Relaxed structures from a DFT study of interstitial P in HfSiO4 (I41/amd)

They can include metastable forms and reference structures, such as a clean host or a free molecule. Learned potentials proposed many of the starting structures, and made any amorphous part.

A periodic cell (Hf16O64PSi16, charge +2, atomic moments summing to 0.6 μB), relaxed in r2SCAN:
97
Lattice="6.5812 -6.5812 5.9708 6.5812 6.5812 5.9708 -6.5812 -6.5812 5.9708" pbc="T T T"
O -1.185 -1.675 2.537
O 1.207 -2.103 2.736
Si -0.117 -1.725 3.74
Hf 3.278 1.657 3.74
O 3.387 -2.892 4.098
O 3.253 -0.465 4.119
O 0.026 -0.475 4.737
O -0.185 -2.94 4.794
Si 3.287 -1.692 5.204
Hf -0.001 -5.002 5.274
O 2.088 1.627 5.622
O 4.503 1.694 5.593
O -2.095 -4.962 5.677
O 2.092 -4.961 5.692
O 4.528 -4.974 5.677
O -4.53 -4.94 5.654
O 2.045 -1.736 6.246
O 4.485 -1.65 6.306
Hf 6.507 5.051 6.496
Si -3.308 -4.924 6.733
Hf -0.028 -1.658 6.684
Hf 6.548 -1.636 6.737
Si 3.303 1.644 6.719
O 7.139 3.062 6.689
Si 3.302 -4.955 6.763
O -0.007 -6.168 7.13
O 6.611 -6.151 7.133
O -0.012 -3.724 7.12
O 6.561 -3.711 7.131
O 6.436 0.523 7.174
O 3.311 -6.182 7.812
O -3.305 -6.133 7.828
O -3.32 -3.708 7.794
O 3.314 -3.737 7.829
O 3.257 0.399 7.776
O 3.185 2.843 7.825
P 5.723 1.642 8.067
Hf 3.264 -8.253 8.211
Hf -3.184 -8.123 8.205
Si -0.01 -4.938 8.189
Si 6.577 -4.927 8.213
Hf 3.257 -1.669 8.208
Si 7.767 2.847 8.18
O -1.262 -1.567 8.538
O -1.199 -8.222 8.611
O 1.216 -8.205 8.641
O 1.183 -1.612 8.559
O 5.331 -1.649 8.645
O 7.762 -1.61 8.596
O -1.229 -4.96 9.259
O 5.366 -4.955 9.298
O 1.212 -4.934 9.262
O 7.796 -4.941 9.283
O 7.937 1.789 9.4
O 5.286 1.192 9.491
Si -0.053 -1.586 9.597
Si 0.006 -8.204 9.717
Hf 3.305 -4.969 9.698
Si 6.569 -1.652 9.703
Hf 3.179 1.597 9.758
Hf 9.967 1.553 9.833
O 3.29 -9.484 10.121
O 3.345 -7.058 10.079
O 9.819 -2.87 10.081
O 3.218 -0.467 10.109
O 9.852 -0.46 10.14
O 3.197 -2.899 10.172
O -0.13 -2.813 10.623
O -0.056 -0.376 10.706
O -0.011 -9.425 10.786
O -0.035 -6.996 10.803
O 6.579 -2.884 10.766
O 6.655 -0.476 10.825
Hf 0.029 -4.904 11.082
Hf 0.005 -11.457 11.194
Si 3.269 -8.25 11.182
Hf 6.604 -4.939 11.179
Si 3.246 -1.653 11.214
Si 9.826 -1.694 11.187
O 2.094 -5.192 11.536
O 4.517 -4.893 11.653
O 11.057 -1.702 12.241
O 2.043 -8.208 12.256
O 4.478 -8.221 12.258
O 4.488 -1.689 12.287
O 8.646 -1.682 12.294
O 2.073 -1.468 12.329
Si 3.262 -5.053 12.64
Hf 6.602 -1.668 12.676
O 6.579 -6.152 13.058
O 6.605 -3.72 13.089
O 2.882 -3.747 13.677
O 3.322 -6.144 13.818
Si 6.574 -4.943 14.149
Hf 3.255 -8.238 14.153
O 5.344 -4.878 15.216
O 7.751 -4.964 15.273

A periodic cell (Hf42O168PSi42, charge -3), relaxed in r2SCAN:
253
Lattice="-13.1625 0 5.9708 -6.5812 -13.1625 0 3.2906 3.2906 14.927" pbc="T T T"
O -4.489 -8.193 0.319
Si -3.291 -4.933 0.749
O -7.841 -12.237 1.079
O -6.569 -10.171 1.224
O -3.285 -6.153 1.825
O -3.293 -3.722 1.833
O -10.045 -12.754 1.886
Si -6.661 -11.514 2.217
Si -6.578 -4.925 2.236
Hf -3.303 -1.607 2.25
O -1.205 -1.629 2.636
O -7.791 -8.167 2.66
O -5.345 -8.167 2.679
O -5.377 -1.667 2.666
O -7.795 -4.937 3.312
O -5.365 -4.916 3.32
O -11.957 -11.478 3.362
O -7.791 -11.485 3.444
O -5.424 -11.256 3.466
Hf -9.876 -11.524 3.743
Si -6.576 -8.19 3.737
Hf -9.867 -4.955 3.712
Hf -3.29 -4.93 3.721
Si -6.593 -1.636 3.741
O -9.871 -7.009 4.149
O -9.798 -2.887 4.078
O -9.873 -9.438 4.156
O -3.273 -6.986 4.158
O -3.286 -2.863 4.159
O -3.299 -0.434 4.177
O -13.179 -9.436 4.819
O -13.155 -7.014 4.807
O -6.571 -6.967 4.816
O -6.607 -2.853 4.815
O 0.051 -0.456 4.791
O -6.581 -0.425 4.825
O -6.627 -9.363 4.865
Hf -13.216 -11.517 5.243
Hf -6.573 -11.482 5.201
Si -9.875 -8.221 5.229
Hf -13.163 -4.954 5.22
Hf -6.583 -4.917 5.23
Si -9.885 -1.716 5.203
Si -3.306 -1.651 5.242
O -17.569 -11.111 5.455
O -15.269 -11.577 5.644
O -11.083 -4.943 5.633
O -8.654 -4.931 5.633
O -4.506 -4.92 5.641
O -2.072 -4.934 5.644
O -11.118 -11.507 5.666
O -8.672 -11.513 5.677
O -11.092 -2.007 6.23
O -15.227 -8.225 6.309
O -11.094 -8.231 6.308
O -8.667 -8.2 6.32
O -4.489 -8.213 6.306
O -4.525 -1.657 6.319
O -8.675 -1.628 6.288
O -2.096 -1.632 6.328
Si -16.562 -11.603 6.744
Si -9.894 -11.509 6.729
Hf -13.163 -8.241 6.725
Hf -6.579 -8.213 6.715
Si -9.868 -4.916 6.72
Si -3.289 -4.926 6.718
Hf -13.207 -1.73 6.675
Hf -6.619 -1.626 6.736
O -13.183 -10.298 7.138
O -6.586 -10.282 7.144
O -13.155 -6.186 7.141
O -6.573 -6.137 7.133
O -13.193 -3.787 7.092
O -6.577 -3.709 7.13
O -0.005 0.42 7.134
P -11.904 0.318 7.188
O -6.567 0.432 7.167
O -16.512 -10.313 7.812
O -9.88 -10.29 7.815
O -9.882 -6.147 7.791
O -3.285 -6.142 7.795
O -9.819 -3.729 7.825
O -3.285 -3.713 7.801
O -3.31 0.437 7.814
O -9.335 0.507 7.927
Si -13.178 -11.502 8.235
Si -6.589 -11.516 8.196
Hf -16.46 -8.259 8.206
Hf -9.865 -8.212 8.218
Hf -3.262 -8.224 8.208
Si -13.159 -4.963 8.212
Si -6.573 -4.922 8.211
Hf -9.945 -1.568 8.188
Hf -3.306 -1.634 8.217
O -14.373 -8.231 8.636
O -11.939 -8.23 8.636
O -7.79 -8.21 8.612
O -5.348 -8.218 8.617
O -7.814 -1.674 8.621
O -5.375 -1.641 8.636
O -1.225 -1.637 8.627
O -11.935 -2.033 8.706
O -11.929 -11.506 9.288
O -11.948 -4.953 9.296
O -14.378 -4.94 9.289
O -7.785 -4.933 9.29
O -5.351 -4.918 9.282
O -1.222 1.64 9.282
O 1.216 1.646 9.267
O -14.317 -11.378 9.385
Hf -16.469 -11.485 9.695
Hf -9.876 -11.503 9.706
Si -13.157 -8.219 9.715
Si -6.57 -8.221 9.691
Hf -9.865 -4.9 9.69
Hf -3.28 -4.937 9.705
Si -13.155 -1.699 9.7
Si -6.607 -1.636 9.699
Si -0.005 -1.636 9.699
O -16.413 -9.415 10.13
O -9.85 -9.426 10.129
O -9.855 -6.993 10.12
O -3.258 -7.013 10.092
O -9.832 -2.854 10.13
O -3.292 -2.852 10.118
O -9.979 -0.415 10.119
O -3.293 -0.418 10.12
O -6.602 -9.452 10.742
O -6.587 -6.991 10.75
O -13.122 -9.412 10.82
O -13.16 -6.996 10.786
O -13.263 -2.873 10.832
O -6.586 -2.843 10.79
O -6.598 -0.411 10.772
O -0.003 -0.419 10.774
Hf -13.163 -11.491 11.2
Si -16.428 -8.202 11.205
Si -9.859 -8.205 11.207
Si -3.271 -8.242 11.174
Hf -13.164 -4.931 11.207
Hf -6.591 -4.918 11.186
Si -9.894 -1.634 11.191
Si -3.294 -1.635 11.196
Hf -0.004 1.666 11.182
O -15.229 -11.525 11.623
O -11.096 -4.924 11.622
O -8.671 -4.9 11.586
O -4.5 -4.93 11.6
O -2.063 -4.921 11.594
O 2.061 1.626 11.558
O -4.502 1.663 11.613
O -2.075 1.657 11.613
O -17.669 -11.516 11.654
O -4.529 -8.262 12.164
O -15.214 -8.209 12.289
O -11.069 -8.207 12.282
O -8.646 -8.21 12.293
O -11.095 -1.675 12.29
O -8.668 -1.602 12.266
O -4.514 -1.625 12.268
O -2.076 -1.628 12.271
Hf -13.115 -8.219 12.712
Hf -6.562 -8.175 12.683
Si -9.866 -4.933 12.685
Si -3.278 -4.922 12.68
Hf -13.176 -1.636 12.679
Hf -6.589 -1.628 12.68
Hf -0.004 -1.633 12.684
Si -9.864 1.642 12.695
Si -3.289 1.658 12.695
O -6.692 -6.061 13.014
O -13.156 -10.295 13.116
O -6.557 -10.299 13.091
O -13.15 -6.143 13.107
O -13.159 -3.711 13.12
O -6.581 -3.675 13.112
O -6.58 0.434 13.107
O -0.016 0.434 13.088
O -3.285 -3.682 13.734
O -16.43 -10.3 13.767
O -9.861 -10.291 13.776
O -9.837 -6.149 13.769
O -3.261 -6.117 13.761
O -9.854 -3.72 13.769
O -9.864 0.427 13.78
O -3.3 0.435 13.763
Hf -9.726 -8.228 14.225
Si -13.151 -4.929 14.188
Si -6.584 -4.919 14.166
Hf -9.874 -1.647 14.178
Hf -3.293 -1.636 14.183
Si -6.579 1.646 14.188
Si -0.029 1.648 14.171
Hf -3.316 -8.217 14.26
O -5.408 -7.794 14.313
O -7.659 -8.309 14.645
O -14.336 -8.223 14.592
O -11.89 -8.224 14.602
O -11.945 -1.642 14.599
O -7.801 -1.649 14.584
O -5.365 -1.638 14.588
O -1.218 -1.623 14.595
O -5.359 -4.917 15.233
O -1.249 1.635 15.245
O -14.37 -4.931 15.258
O -11.927 -4.931 15.256
O -7.784 -4.945 15.266
O -7.797 1.639 15.263
O -5.361 1.642 15.261
O 1.164 1.605 15.27
Si -6.223 -8.305 15.693
Si -13.114 -8.23 15.676
Hf -9.848 -4.938 15.672
Hf -3.273 -4.935 15.655
Si -6.584 -1.656 15.665
Hf -9.874 1.645 15.664
Hf -3.294 1.659 15.684
O -16.422 -9.448 16.043
O -9.847 -9.441 16.108
O -9.828 -7.008 16.093
O -9.856 -2.864 16.081
O -3.28 -2.837 16.074
O -9.873 -0.437 16.083
O -3.301 -0.412 16.091
O -13.14 -9.457 16.739
O -13.139 -6.998 16.736
O -13.164 -2.851 16.749
O -6.581 -2.872 16.744
O -6.593 -0.435 16.732
O -6.443 -7.045 16.773
Si -9.847 -8.22 17.185
Hf -6.549 -4.988 17.156
Hf -13.139 -4.929 17.162
Si -9.87 -1.65 17.162
Hf -6.592 1.654 17.17
O -8.631 -4.951 17.585
O -11.051 -4.907 17.555
O -8.677 1.637 17.582
O -4.513 1.677 17.584
O -15.222 -8.263 18.201
O -11.081 -8.219 18.244
O -11.093 -1.663 18.232
O -8.655 -1.65 18.242
Si -9.916 1.643 18.641
Hf -13.174 -8.185 18.689
Si -9.854 -4.94 18.656
O -13.049 -6.067 18.995
O -13.159 -3.683 19.078
O -6.662 2.837 19.097
O -9.934 0.396 19.69
O -10.009 2.843 19.715
Si -13.143 -4.919 20.142
O -11.952 -1.652 20.557

A periodic cell (Hf42O168PSi42, charge -1), relaxed in r2SCAN:
253
Lattice="-13.1625 0 5.9708 -6.5812 -13.1625 0 3.2906 3.2906 14.927" pbc="T T T"
O -4.51 -8.213 0.307
Si -3.293 -4.933 0.745
O -6.613 -10.287 1.121
O -6.482 -12.729 1.278
O -9.885 -12.735 1.821
O -3.297 -6.145 1.828
O -3.284 -3.712 1.821
Si -6.58 -4.925 2.238
Hf -3.294 -1.638 2.241
Si -6.602 -11.403 2.296
O -7.796 -8.22 2.65
O -5.374 -8.222 2.658
O -5.37 -1.639 2.656
O -1.236 -1.645 2.655
O -11.95 -11.516 3.318
O -7.861 -11.517 3.303
O -7.797 -4.934 3.313
O -5.364 -4.916 3.315
O -5.503 -11.134 3.468
Hf -9.891 -11.518 3.74
Si -6.59 -8.207 3.744
Hf -9.869 -4.937 3.721
Hf -3.294 -4.935 3.731
Si -6.59 -1.633 3.734
O -9.873 -9.442 4.146
O -9.873 -7.013 4.144
O -9.799 -2.872 4.087
O -3.292 -2.861 4.147
O -3.307 -0.429 4.146
O -3.296 -7.001 4.152
O -13.168 -9.445 4.799
O -13.159 -7.013 4.802
O -6.573 -6.973 4.803
O -6.594 -2.852 4.808
O -6.594 -0.422 4.82
O 0.051 -0.425 4.758
O -6.681 -9.373 4.878
Hf -13.182 -11.515 5.226
Hf -6.584 -11.478 5.24
Si -9.88 -8.228 5.226
Hf -13.174 -4.952 5.212
Hf -6.584 -4.921 5.226
Si -9.904 -1.699 5.218
Si -3.298 -1.644 5.225
O -15.252 -11.492 5.559
O -11.098 -11.512 5.641
O -8.667 -11.521 5.637
O -11.096 -4.953 5.633
O -8.663 -4.947 5.634
O -4.51 -4.927 5.636
O -2.076 -4.938 5.639
O -11.155 -2.003 6.191
O -15.234 -8.191 6.29
O -11.103 -8.242 6.298
O -8.676 -8.207 6.32
O -4.513 -8.233 6.297
O -8.688 -1.674 6.308
O -4.515 -1.65 6.303
O -2.078 -1.627 6.301
Si -16.475 -11.443 6.645
Si -9.879 -11.52 6.716
Hf -13.172 -8.239 6.715
Hf -6.596 -8.214 6.719
Si -9.88 -4.966 6.712
Si -3.293 -4.935 6.714
Hf -13.155 -1.748 6.73
Hf -6.593 -1.632 6.725
O -13.177 -10.304 7.122
O -6.586 -10.299 7.143
O -13.155 -6.181 7.133
O -6.587 -6.146 7.13
O -13.238 -3.782 7.097
O -6.577 -3.718 7.123
O -0.007 0.421 7.133
O -6.544 0.436 7.151
P -10.984 0.309 7.694
O -9.865 -10.303 7.795
O -16.38 -10.23 7.754
O -9.888 -6.183 7.791
O -3.296 -6.153 7.789
O -9.846 -3.783 7.824
O -3.285 -3.718 7.794
O -3.285 0.427 7.795
O -9.132 0.525 7.905
Si -13.157 -11.501 8.23
Hf -16.449 -8.227 8.217
Hf -9.878 -8.24 8.211
Hf -3.296 -8.238 8.191
Si -13.172 -4.968 8.212
Si -6.583 -4.93 8.208
Hf -9.812 -1.731 8.237
Hf -3.283 -1.64 8.204
Si 0.001 1.637 8.211
O -14.372 -8.214 8.628
O -11.944 -8.241 8.627
O -7.801 -8.224 8.628
O -5.37 -8.224 8.617
O -11.997 -1.965 8.633
O -7.741 -1.728 8.621
O -5.333 -1.643 8.632
O -1.21 -1.642 8.618
O -11.909 -11.515 9.278
O -14.383 -4.946 9.293
O -11.954 -4.946 9.288
O -7.793 -4.947 9.296
O -5.363 -4.927 9.282
O -1.212 1.643 9.293
O 1.217 1.637 9.291
O -14.293 -11.364 9.388
Hf -16.44 -11.535 9.622
Si -13.158 -8.224 9.709
Si -6.581 -8.226 9.702
Hf -9.873 -4.957 9.702
Hf -3.29 -4.933 9.693
Si -13.176 -1.694 9.704
Si -6.547 -1.654 9.71
Si 0.005 -1.638 9.697
Hf -3.288 1.643 9.704
O -16.443 -9.436 10.102
O -9.864 -9.449 10.122
O -9.873 -7.019 10.119
O -3.313 -7.007 10.097
O -9.84 -2.902 10.149
O -3.279 -2.859 10.114
O -9.829 -0.463 10.135
O -3.276 -0.427 10.115
O -13.126 -9.415 10.816
O -6.58 -9.442 10.782
O -13.163 -7.001 10.782
O -6.573 -7.011 10.784
O -13.232 -2.866 10.83
O -6.556 -2.864 10.796
O -6.575 -0.429 10.779
O 0.006 -0.422 10.779
Hf -13.167 -11.501 11.199
Si -16.456 -8.234 11.186
Si -9.868 -8.233 11.199
Si -3.311 -8.23 11.163
Hf -13.168 -4.937 11.206
Hf -6.581 -4.936 11.194
Si -9.858 -1.666 11.207
Si -3.283 -1.642 11.193
Hf 0.005 1.649 11.196
O -17.685 -11.554 11.627
O -15.224 -11.541 11.63
O -8.651 -4.955 11.615
O -11.09 -4.941 11.61
O -4.506 -4.916 11.593
O -2.073 -4.929 11.6
O -4.499 1.646 11.609
O -2.064 1.647 11.614
O 2.075 1.688 11.616
O -15.241 -8.226 12.272
O -11.079 -8.221 12.283
O -8.648 -8.227 12.275
O -4.507 -8.228 12.27
O -11.083 -1.67 12.278
O -8.649 -1.663 12.294
O -4.5 -1.638 12.271
O -2.069 -1.635 12.274
Hf -13.162 -8.228 12.687
Hf -6.577 -8.228 12.692
Si -9.872 -4.941 12.687
Si -3.292 -4.912 12.672
Hf -13.158 -1.641 12.682
Hf -6.578 -1.643 12.689
Hf 0.001 -1.637 12.683
Si -9.875 1.626 12.678
Si -3.285 1.649 12.687
O -13.16 -10.302 13.111
O -6.578 -10.297 13.107
O -13.164 -6.153 13.102
O -6.566 -6.155 13.104
O -13.159 -3.717 13.113
O -6.577 -3.722 13.101
O -6.574 0.422 13.111
O 0.008 0.434 13.102
O -3.328 -6.129 13.742
O -16.457 -10.313 13.76
O -9.866 -10.297 13.766
O -9.871 -6.155 13.768
O -9.87 -3.726 13.768
O -3.289 -3.703 13.759
O -9.87 0.42 13.778
O -3.288 0.435 13.768
Hf -3.252 -8.181 14.13
Hf -9.866 -8.224 14.18
Si -13.161 -4.937 14.182
Si -6.575 -4.935 14.181
Hf -9.867 -1.646 14.181
Hf -3.288 -1.633 14.177
Si -6.582 1.641 14.185
Si 0.006 1.647 14.185
O -14.383 -8.232 14.588
O -11.945 -8.23 14.593
O -7.781 -8.22 14.586
O -5.337 -8.245 14.604
O -7.795 -1.655 14.595
O -5.36 -1.653 14.591
O -11.94 -1.642 14.592
O -1.222 -1.628 14.597
O -14.379 -4.937 15.257
O -11.943 -4.937 15.258
O -7.793 -4.937 15.257
O -5.36 -4.925 15.261
O -7.798 1.643 15.266
O -5.363 1.646 15.262
O -1.215 1.646 15.26
O 1.223 1.651 15.264
Si -13.166 -8.234 15.667
Si -6.566 -8.227 15.671
Hf -9.866 -4.933 15.669
Hf -3.285 -4.917 15.665
Si -6.578 -1.65 15.668
Hf -9.872 1.642 15.668
Hf -3.292 1.654 15.673
O -16.476 -9.446 16.061
O -9.856 -9.436 16.075
O -9.86 -7.007 16.08
O -9.86 -2.859 16.08
O -3.285 -2.851 16.085
O -9.878 -0.426 16.092
O -3.295 -0.418 16.087
O -13.166 -9.448 16.748
O -13.167 -7.006 16.733
O -6.583 -7.006 16.745
O -13.163 -2.853 16.745
O -6.583 -0.429 16.736
O -6.577 -2.863 16.753
Si -9.867 -8.223 17.159
Hf -13.153 -4.924 17.159
Hf -6.577 -4.939 17.166
Si -9.87 -1.646 17.163
Hf -6.585 1.647 17.174
O -11.072 -4.915 17.558
O -8.647 -4.939 17.577
O -8.662 1.635 17.59
O -4.507 1.677 17.573
O -15.252 -8.24 18.191
O -11.086 -8.229 18.222
O -11.09 -1.662 18.236
O -8.655 -1.64 18.243
Hf -13.166 -8.193 18.632
Si -9.869 -4.937 18.65
Si -9.876 1.663 18.675
O -13.088 -6.087 19.006
O -13.176 -3.687 19.064
O -6.646 2.857 19.109
O -9.955 0.415 19.718
O -9.827 2.867 19.783
Si -13.155 -4.913 20.134
O -14.351 -7.877 20.372
O -11.958 -1.661 20.554

A periodic cell (Hf42O168PSi42, charge +1), relaxed in r2SCAN:
253
Lattice="-13.1625 0 5.9708 -6.5812 -13.1625 0 3.2906 3.2906 14.927" pbc="T T T"
O -4.523 -8.246 0.301
Si -3.295 -4.932 0.741
O -6.565 -12.734 1.168
O -6.572 -10.31 1.16
O -9.859 -12.742 1.823
O -3.306 -6.149 1.812
O -3.302 -3.71 1.816
Si -6.573 -11.52 2.251
Si -6.578 -4.996 2.262
Hf -3.238 -1.644 2.257
O -7.809 -8.248 2.65
O -5.386 -8.225 2.636
O -5.321 -1.686 2.702
O -1.193 -1.63 2.662
O -11.944 -11.516 3.299
O -7.792 -11.519 3.32
O -7.786 -4.98 3.344
O -5.358 -4.969 3.33
Hf -9.85 -11.518 3.737
Si -6.593 -8.24 3.729
Hf -9.862 -4.962 3.742
Hf -3.291 -4.941 3.725
Si -6.538 -1.677 3.795
O -9.871 -9.451 4.132
O -9.878 -7.024 4.132
O -3.305 -7 4.124
O -3.259 -2.866 4.15
O -3.272 -0.433 4.148
O -9.862 -2.882 4.168
O -13.178 -9.458 4.77
O -6.579 -9.452 4.815
O -13.164 -7.018 4.781
O -6.597 -7.026 4.812
O -6.534 -0.442 4.834
O 0.024 -0.417 4.825
O -6.536 -2.89 4.861
Hf -13.143 -11.527 5.199
Si -9.877 -8.238 5.213
Hf -6.576 -4.96 5.245
Hf -13.162 -4.933 5.222
Si -9.851 -1.661 5.244
Si -3.272 -1.649 5.23
Hf -6.516 -11.513 5.253
O -17.653 -11.532 5.624
O -15.225 -11.529 5.612
O -11.071 -11.511 5.625
O -8.631 -11.512 5.64
O -11.087 -4.939 5.635
O -8.653 -4.945 5.645
O -4.498 -4.94 5.637
O -2.06 -4.947 5.635
O -15.254 -8.244 6.238
O -11.098 -8.235 6.28
O -8.669 -8.231 6.302
O -4.545 -8.201 6.288
O -11.074 -1.654 6.311
O -8.631 -1.658 6.315
O -4.485 -1.653 6.313
O -2.055 -1.645 6.307
Si -16.435 -11.527 6.707
Si -9.854 -11.511 6.709
Hf -13.182 -8.212 6.65
Hf -6.606 -8.235 6.718
Si -9.874 -4.937 6.718
Si -3.282 -4.94 6.712
Hf -6.558 -1.655 6.744
Hf -13.141 -1.642 6.728
O -13.163 -10.285 7.087
O -6.593 -6.162 7.137
O -13.16 -6.133 7.099
O -13.156 -3.706 7.128
O -6.554 0.434 7.101
O -6.583 -10.3 7.153
O -6.573 -3.729 7.152
O 0.004 0.43 7.152
O -16.447 -10.299 7.766
O -9.872 -10.299 7.799
O -9.877 -6.155 7.795
O -3.289 -6.159 7.787
O -9.866 -3.722 7.801
O -3.28 -3.728 7.797
O -9.864 0.418 7.782
O -3.287 0.433 7.791
Si -13.163 -11.502 8.157
Hf -16.484 -8.229 8.162
Hf -9.893 -8.225 8.2
Hf -3.347 -8.231 8.201
Si -13.16 -4.927 8.194
Si -6.583 -4.948 8.22
Hf -3.274 -1.652 8.206
Hf -9.853 -1.643 8.221
Si -0.017 1.646 8.228
O -14.419 -8.127 8.5
O -11.967 -8.178 8.563
O -7.827 -8.247 8.633
O -5.394 -8.204 8.633
O -1.208 -1.658 8.619
O -11.927 -1.639 8.627
O -7.781 -1.639 8.629
O -5.35 -1.638 8.635
O -14.377 -11.535 9.224
O -11.949 -11.488 9.247
O -18.522 -11.517 9.304
O -5.366 -4.953 9.298
O -14.38 -4.914 9.271
O -11.947 -4.926 9.281
O -7.797 -4.941 9.301
O -1.238 1.65 9.31
O 1.168 1.625 9.341
Si -13.222 -8.159 9.574
Hf -16.452 -11.513 9.702
Si -6.611 -8.227 9.709
Hf -9.868 -4.935 9.695
Hf -3.295 -4.947 9.693
Si -0.002 -1.652 9.708
Si -13.136 -1.621 9.709
Si -6.569 -1.64 9.713
Hf -3.295 1.627 9.683
O -16.499 -9.424 10.063
O -9.85 -7.014 10.104
O -3.279 -7.028 10.103
O -9.858 -2.866 10.126
O -3.297 -2.881 10.12
O -3.232 -0.455 10.086
O -9.866 -0.436 10.109
O -9.967 -9.455 10.161
O -13.336 -9.386 10.592
O -13.203 -6.963 10.695
O -6.587 -9.444 10.791
O -6.609 -7.016 10.795
O -6.578 -2.852 10.795
O -13.152 -2.844 10.779
O -6.575 -0.419 10.79
O -0.015 -0.439 10.795
Hf -13.137 -11.489 11.076
Si -16.515 -8.226 11.155
Si -9.898 -8.207 11.205
Si -3.28 -8.233 11.197
Hf -13.159 -4.88 11.168
Hf -6.584 -4.925 11.199
Si -3.289 -1.655 11.187
Si -9.868 -1.641 11.199
Hf -0.019 1.641 11.219
O -15.229 -11.464 11.485
O -4.477 1.381 11.522
O -17.598 -11.509 11.636
O -4.512 -4.953 11.603
O -2.079 -4.962 11.59
O -11.092 -4.932 11.604
O -8.658 -4.94 11.613
O 2.062 1.646 11.636
O -2.073 1.712 11.678
O -15.289 -8.256 12.228
O -8.675 -8.289 12.3
O -4.501 -8.231 12.27
O -11.082 -8.023 12.309
O -11.087 -1.658 12.276
O -2.08 -1.656 12.276
O -8.655 -1.626 12.286
O -4.506 -1.619 12.271
Hf -13.242 -8.138 12.447
O -12.57 -10.086 12.6
Si -16.318 -11.471 12.738
Hf -6.552 -8.223 12.673
Si -3.292 -4.953 12.676
Si -9.876 -4.918 12.682
Hf -0.005 -1.659 12.69
Hf -13.152 -1.634 12.7
Hf -6.589 -1.601 12.701
Si -3.338 1.53 12.658
O -6.552 -10.295 13.111
O -13.132 -6.17 13.094
O -6.587 -6.147 13.098
O -13.167 -3.725 13.086
O -6.587 -3.699 13.104
O 0.003 0.429 13.111
O -6.709 0.538 13.104
O -10.321 -10.358 13.693
O -3.295 -3.731 13.75
O -16.65 -10.256 13.798
O -3.297 -6.162 13.763
O -9.859 -6.137 13.778
O -9.876 -3.713 13.769
O -9.932 0.426 13.784
O -3.236 0.415 13.818
P -7.482 1.713 13.987
Si -12.112 -10.398 14.169
Hf -9.793 -8.158 14.164
Hf -3.276 -8.227 14.192
Si -13.161 -4.94 14.163
Si -6.587 -4.925 14.173
Hf -3.288 -1.678 14.178
Hf -9.882 -1.626 14.186
Si 0.028 1.648 14.185
O -14.377 -8.26 14.493
O -7.783 -8.234 14.579
O -5.358 -8.226 14.586
O -11.951 -1.657 14.597
O -1.22 -1.654 14.587
O -7.798 -1.615 14.612
O -5.363 -1.621 14.583
O -11.985 -8.719 14.662
O -14.376 -4.955 15.243
O -11.943 -4.943 15.237
O -1.205 1.687 15.244
O -7.806 -4.946 15.251
O -5.371 -4.94 15.252
O 1.23 1.637 15.277
O -5.187 1.769 15.432
O -7.866 1.262 15.461
Si -13.284 -8.322 15.68
Si -6.562 -8.236 15.674
Hf -3.304 -4.957 15.665
Hf -9.871 -4.918 15.671
Si -6.569 -1.645 15.678
Hf -9.961 1.618 15.739
Hf -3.188 1.55 15.824
O -9.764 -9.473 16.04
O -9.926 -7.051 16.039
O -16.426 -9.46 16.103
O -9.868 -2.871 16.091
O -3.304 -2.892 16.08
O -3.271 -0.479 16.123
O -9.95 -0.449 16.108
O -13.125 -7.061 16.663
O -6.584 -7.017 16.741
O -13.163 -2.878 16.745
O -6.583 -2.882 16.735
O -13.331 -9.516 16.766
O -6.491 -0.472 16.803
Si -9.859 -8.269 17.137
Hf -13.17 -4.951 17.132
Hf -6.583 -4.945 17.157
Si -9.884 -1.663 17.178
Hf -6.567 1.575 17.215
O -8.666 -4.957 17.553
O -11.098 -4.947 17.551
O -8.659 1.635 17.635
O -4.465 1.593 17.665
O -11.096 -8.304 18.193
O -8.653 -1.641 18.24
O -15.233 -8.211 18.254
O -11.095 -1.67 18.259
Si -9.882 -4.947 18.63
Hf -13.162 -8.261 18.66
Si -9.877 1.645 18.69
O -13.177 -6.177 19.017
O -13.189 -3.739 19.038
O -6.558 2.84 19.087
O -9.888 0.427 19.758
O -9.881 2.866 19.76
Si -13.186 -4.962 20.107
O -11.952 -1.647 20.56
